Relaxed structures: Be

The crystal structure of Be was changed from bcc to hcp or P42/mnm. The composition was held, and the atoms and the lattice relaxed within each structure's symmetry.

Be (Im-3m), unstable to distortion according to a learned potential, relaxed in r2SCAN (VASP):
{"group": "Im-3m", "cell": {"a": 2.502}, "sites": [["Be", "2a", 0, 0, 0]]}

Be (Im-3m), unstable to distortion according to a learned potential, relaxed in PBE (GPAW):
{"group": "Im-3m", "cell": {"a": 2.512}, "sites": [["Be", "2a", 0, 0, 0]]}

Be (Im-3m), unstable to distortion according to a learned potential, relaxed in rVV10 (Quantum ESPRESSO):
{"group": "Im-3m", "cell": {"a": 2.491}, "sites": [["Be", "2a", 0, 0, 0]]}

Be (P63/mmc), relaxed in rVV10 (Quantum ESPRESSO):
{"group": "P6_3/mmc", "cell": {"a": 2.256, "c": 3.548}, "sites": [["Be", "2d", "1/3", "2/3", 0.75]]}

Be (P42/mnm), unstable to distortion according to a learned potential, relaxed in r2SCAN (VASP):
{"group": "P4_2/mnm", "cell": {"a": 3.745, "c": 2.285}, "sites": [["Be", "4f", 0.2036, 0.7964, 0.5]]}

Be (P42/mnm), unstable to distortion according to a learned potential, relaxed in PBE (GPAW):
{"group": "P4_2/mnm", "cell": {"a": 3.766, "c": 2.289}, "sites": [["Be", "4f", 0.2024, 0.7976, 0.5]]}

Be (P42/mnm), unstable to distortion according to a learned potential, relaxed in rVV10 (Quantum ESPRESSO):
{"group": "P4_2/mnm", "cell": {"a": 3.729, "c": 2.275}, "sites": [["Be", "4f", 0.2034, 0.7966, 0.5]]}
